Crystal record: CsCoTiF7 (Cmcm)

The starting structure is that of RbCdZrF7 (Cmcm), with Cd replaced by Co, Zr replaced by Ti, and Rb replaced by Cs.

VASP relaxed the atoms and the lattice in PBE+U, with PBE PAW potentials (F, Ti_pv, Co, Cs_sv), a 520 eV cutoff, Gaussian smearing of 0.05 eV, U = 3.32 eV on Co d and 4×4×3 k-points along the computed cell's own vectors. r2SCAN was run once at that geometry, with no U, from the same starting spins. The spins are collinear and spin–orbit coupling is left out, so no moment has an orbital part. An atom's moment is the part within a sphere round it, so the atoms' moments needn't add up to the cell's. In a test, such moments on V to Ni lay typically 0.2 to 0.4 μB from measured ordered moments. In a test, a search of spin orders like the one below ended with antiparallel spins for three in four known antiferromagnets, and with parallel ones for seven in eight ferromagnets.

Computing times, on virtual CPUs of a shared Intel Xeon server
Method | k-points | Work | Runs | Total CPU time
PBE+U (VASP) | 4×4×3 | 1 cell of 20 atoms, relaxed | 4 | 92 min
r2SCAN (VASP) | 4×4×3 | 1 cell of 20 atoms, fixed geometry | 1 | 87 min
A total includes any relaxation, mostly from another method's geometry, and further runs for band edges, spin states, other properties or references, whose cells and meshes can differ.

The PBE+U formation energy is against the pure elements, each relaxed by the same method but with no U on Co. It includes the fitted corrections of Wang et al. (2021) that the Materials Project uses: −0.462 eV for each F and −1.638 eV for each Co. In a test on known compounds, such values lay typically 0.05 eV per atom from measured enthalpies, and over 0.18 in one case of ten. It doesn't show whether the crystal is stable against other compounds.

The crystal is orthorhombic (Cmcm). Its 20-atom cell in extended XYZ format, in Å:
20
Lattice="3.1588 -6.2315 0 3.1588 6.2315 0 0 0 8.0806" pbc="T T T"
F 3.159 -3.632 0.137
F 1.911 1.942 2.02
F 4.407 1.942 2.02
F 4.402 2.037 6.06
F 1.915 2.037 6.06
F 3.159 -3.632 3.903
F 1.911 -1.942 6.06
F 4.402 -2.037 2.02
F 1.915 -2.037 2.02
F 3.159 -5.626 2.02
F 3.159 3.632 4.177
F 3.159 3.632 7.944
F 3.159 5.626 6.06
F 4.407 -1.942 6.06
Ti 3.159 -3.761 2.02
Ti 3.159 3.761 6.06
Co 3.159 -3.552 6.06
Co 3.159 3.552 2.02
Cs 3.159 0 4.04
Cs 3.159 0 0

Spin moments in μB, in the same order of atoms:
PBE+U: 0.01 0.03 0.03 0.03 0.03 0.01 0.03 0.03 0.03 0.01 0.01 0.01 0.01 0.03 0.02 0.02 2.78 2.78 0.00 0.00
r2SCAN: 0.02 0.04 0.04 0.04 0.04 0.02 0.04 0.04 0.04 0.01 0.02 0.02 0.01 0.04 0.01 0.01 2.74 2.74 0.00 0.00

Net spin moment of the 20-atom cell: PBE+U gives 6.00 μB, r2SCAN gives 6.00 μB
Formation energy: PBE+U gives −3.179 eV/atom
Volume: PBE+U gives 15.91 Å³ per atom

In PBE+U the state given has parallel spins, and a gap at the computed k-points. Its spins started with sizes of 0.6 μB on Ti and 4 μB on Co. The crystal was first relaxed from a start with parallel spins, and one other pattern of signs was then tried at that geometry. The first state is the one given. The other had antiparallel spins that cancel, and lay within 1 meV per atom of Co of it, above or below. So small a difference leaves the true order open. The relaxation kept the symmetry of the atoms and their starting spins. Any distortions of under 0.02 Å were then averaged out.